Computed properties of PbCaF4 (I41/amd)

This crystal was built from SrZnF4 (I41/a) by replacing Zn by Ca, then replacing Sr by Pb.

HSE06: hybrid DFT (our DFT code), gave the structure
r2SCAN: meta-GGA DFT (our DFT code), relaxed for itself
r2SCAN+rVV10+SOC: meta-GGA DFT (our DFT code), relaxed for itself
PET-MAD-S 1.6: machine-learned potential, relaxed for itself

Computing times, on virtual CPUs of a shared AMD EPYC server
Method | k-points | One run
HSE06 (our DFT code) | 7×7×7 | 36 s on 8 CPUs
r2SCAN (our DFT code) | 7×7×7 | 74 s on 1 CPU
MS0 (VASP) | 7×7×7 | not given
r2SCAN+rVV10+SOC (our DFT code) | 7×7×7 | 81 s on 2 CPUs
r2SCANh (our DFT code) | 3×3×3 | 56 s on 1 CPU
HSE06+BSE (VASP) | 4×4×4 | not given
PET-MAD-S 1.6 | n/a | under 1 s on 1 CPU
One run is the wall time to compute the 12-atom cell from scratch, at fixed geometry with those k-points, plus any analysis of its bands, orbitals and charges, which differs between methods. Semilocal runs correct the energies, forces and stresses of r2SCANh (our DFT code) for a coarse k-mesh, and a single run's time leaves them out. The time of a method with +BSE in its name includes its semilocal bands and screening, but not the run whose gap it borrows.

The crystal is tetragonal, I41/amd (No. 141, origin choice 1), with a = 5.741 Å, c = 11.334 Å. Its sites are F 16f (0.270, 1/4, 0.1250); Ca 4b (0, 0, 1/2); Pb 4a (0, 0, 0). Ca has 8 F at 2.41 Å; Pb has 8 F at 2.54 Å.

Band gap (eV): HSE06 gives 6.11, r2SCAN gives 5.17, r2SCAN+rVV10+SOC gives 4.69
Formation energy (eV/atom): HSE06 gives −3.219, r2SCAN gives −3.385, r2SCAN+rVV10+SOC gives −3.353, PET-MAD-S 1.6 gives −3.412
Volume per atom (Å³): HSE06 gives 15.57, r2SCAN gives 15.32, r2SCAN+rVV10+SOC gives 15.10, PET-MAD-S 1.6 gives 15.42
Bulk modulus (GPa): PET-MAD-S 1.6 gives 77
Harmonic-mean electron mass (m_e): r2SCAN gives 0.921, r2SCAN+rVV10+SOC gives 1.143
Harmonic-mean hole mass (m_e): r2SCAN gives 2.95, r2SCAN+rVV10+SOC gives 2.91
Shear modulus (GPa): PET-MAD-S 1.6 gives 29
Debye temperature from elasticity (K): PET-MAD-S 1.6 gives 302

In HSE06 the gap is indirect. Excitons were added by the Bethe-Salpeter equation (HSE06+BSE, in VASP), on PBEsol bands moved rigidly to the gap of HSE06. In tests, such excitons' binding energies lay up to 35% above those of published calculations. The ions are held still. In a polar crystal their screening weakens the real binding, at times severalfold if it is well under 1 eV. The equation's k-mesh and limited bands can put its refractive index 5% off, or 10% near the absorption edge. HSE06's gap is often 1 to 3 eV too narrow in a wide-gap crystal, and about 1 eV in a thin film, which puts the excitons too low by as much, and an index up to 15% too high. In HSE06+BSE, the lowest direct exciton's binding energy is 1.22 eV, the lowest bright exciton's energy is 5.12 eV and the mean refractive index at 589 nm is 1.81. The binding energy counts from the smallest direct gap, and that exciton is bright.

At 0 K, HSE06 finds no imaginary vibration at the zone centre.